Relaxed structures: LiTaO3

In LiTaO3, one Li atom in 8 was replaced by Fe, Ga or As. All runs used one cell of 40 atoms, in which the atoms and the lattice relaxed.

Fe substituting for Li in LiTaO3 (R3c), 1 in 8, spin-polarized, relaxed in r2SCAN (doubtful: the run may have ended in a false, metastable or unconverged electronic or spin state):
{"group": "R3", "cell": {"a": 10.295, "c": 13.834}, "sites": [["Fe", "3a", 0, 0, 0.9805], ["Li", "3a", 0, 0, 0.4974], ["Li", "9b", 0.0012, 0.5003, 0.9992], ["Li", "9b", 0.168, 0.8316, 0.8313], ["O", "9b", 0.0222, 0.6705, 0.2115], ["O", "9b", 0.0229, 0.8519, 0.7106], ["O", "9b", 0.0242, 0.3523, 0.7118], ["O", "9b", 0.0246, 0.1721, 0.2124], ["O", "9b", 0.1492, 0.6719, 0.7127], ["O", "9b", 0.1495, 0.4767, 0.2115], ["O", "9b", 0.1618, 0.1428, 0.3785], ["O", "9b", 0.1652, 0.0165, 0.8763], ["Ta", "3a", 0, 0, 0.2809], ["Ta", "3a", 0, 0, 0.7827], ["Ta", "9b", 0.004, 0.5029, 0.2826], ["Ta", "9b", 0.1666, 0.3352, 0.1156]]}

Fe substituting for Li in LiTaO3 (R3c), 1 in 8, spin-polarized, relaxed in PBEsol:
{"group": "R3", "cell": {"a": 10.278, "c": 13.815}, "sites": [["Fe", "3a", 0, 0, 0.9771], ["Li", "3a", 0, 0, 0.4997], ["Li", "9b", 0.0005, 0.4998, 0.9992], ["Li", "9b", 0.1686, 0.831, 0.8309], ["O", "9b", 0.0212, 0.6696, 0.211], ["O", "9b", 0.0236, 0.8518, 0.7098], ["O", "9b", 0.0245, 0.3527, 0.7121], ["O", "9b", 0.0254, 0.1726, 0.213], ["O", "9b", 0.1487, 0.4756, 0.2122], ["O", "9b", 0.1505, 0.6714, 0.7128], ["O", "9b", 0.1617, 0.1429, 0.3789], ["O", "9b", 0.1648, 0.0147, 0.8751], ["Ta", "3a", 0, 0, 0.2822], ["Ta", "3a", 0, 0, 0.7817], ["Ta", "9b", 0.001, 0.5011, 0.2828], ["Ta", "9b", 0.1665, 0.3349, 0.1165]]}

Ga substituting for Li in LiTaO3 (R3c), 1 in 8, spin-polarized, relaxed in r2SCAN:
{"group": "R3", "cell": {"a": 10.303, "c": 13.883}, "sites": [["Ga", "3a", 0, 0, 0.9885], ["Li", "3a", 0, 0, 0.4927], ["Li", "9b", 0.0073, 0.5015, 0.0015], ["Li", "9b", 0.1649, 0.3336, 0.8422], ["O", "9b", 0.02, 0.8495, 0.7092], ["O", "9b", 0.0237, 0.6716, 0.2077], ["O", "9b", 0.0242, 0.1714, 0.2099], ["O", "9b", 0.0263, 0.352, 0.7092], ["O", "9b", 0.1443, 0.4769, 0.2067], ["O", "9b", 0.1566, 0.0175, 0.8808], ["O", "9b", 0.1602, 0.6669, 0.7058], ["O", "9b", 0.1649, 0.1421, 0.3754], ["Ta", "3a", 0, 0, 0.2842], ["Ta", "3a", 0, 0, 0.7812], ["Ta", "9b", 0.0067, 0.5057, 0.2849], ["Ta", "9b", 0.1639, 0.3343, 0.1189]]}

Ga substituting for Li in LiTaO3 (R3c), 1 in 8, spin-polarized, relaxed in PBEsol:
{"group": "R3", "cell": {"a": 10.315, "c": 13.852}, "sites": [["Ga", "3a", 0, 0, 0.9893], ["Li", "3a", 0, 0, 0.4932], ["Li", "9b", 0.0072, 0.5014, 0.0019], ["Li", "9b", 0.165, 0.3339, 0.8424], ["O", "9b", 0.0202, 0.8501, 0.7091], ["O", "9b", 0.0243, 0.6716, 0.2075], ["O", "9b", 0.0248, 0.1713, 0.2095], ["O", "9b", 0.0273, 0.3529, 0.709], ["O", "9b", 0.1436, 0.4763, 0.2065], ["O", "9b", 0.1578, 0.0187, 0.8801], ["O", "9b", 0.1591, 0.6668, 0.7056], ["O", "9b", 0.165, 0.1414, 0.3751], ["Ta", "3a", 0, 0, 0.2846], ["Ta", "3a", 0, 0, 0.782], ["Ta", "9b", 0.0066, 0.5057, 0.2853], ["Ta", "9b", 0.164, 0.3343, 0.1193]]}
